Tetragonal LaGeSn from first principles

This crystal was built from LaGeSi (I-4m2; itself made from SmSi2 by substitution) by replacing Si by Sn.

Method
VASP relaxed the cell in PBE, with PBE PAW potentials (Ge_d, Sn_d, La), a 500 eV cutoff, Gaussian smearing of 0.1 eV. A copy was also relaxed with the machine-learned potential MACE-MPA-0 and LDA (our DFT code).

Computing times, on virtual CPUs of a shared Intel Xeon (Granite Rapids) server
Method | k-points | One run
PBE (VASP) | 9×9×9 | not given
LDA (our DFT code) | 9×9×9 | 59 s on 1 CPU
r2SCAN+SOC (our DFT code) | 9×9×9 | 8.3 min on 2 CPUs
MACE-MPA-0 | n/a | under 1 s on 1 CPU
One run is the wall time to compute the 6-atom cell from scratch, at fixed geometry with those k-points, plus any analysis of its bands, orbitals and charges, which differs between methods.

The density of states is a broadened average over interpolated bands, and can be 20% or more from the value at the Fermi level itself.

Structure
{"space_group": "I-4m2 (No. 119)", "abc_angstrom": [4.332, 4.332, 17.76], "angles": [90, 90, 90], "sites": [["Sn", "4e", 0, 0, 0.0848], ["Ge", "4f", 0.5, 0, 0.1779], ["La", "2b", 0, 0, 0.5], ["La", "2c", 0, 0.5, 0.25]]}

Properties
Property | PBE | MACE-MPA-0 | LDA
Formation energy (eV/atom) | −0.601 | −0.594 | −0.645
Volume per atom (Å³) | 27.77 | 27.56 | 25.77
Density of states at E_F (states/eV per atom) | 0.44 | n/a | 0.41

It has no band gap in PBE.

Stability
At 0 K, MACE-MPA-0 finds it unstable, with imaginary vibration in a supercell of 24 atoms (down to 36i cm⁻¹).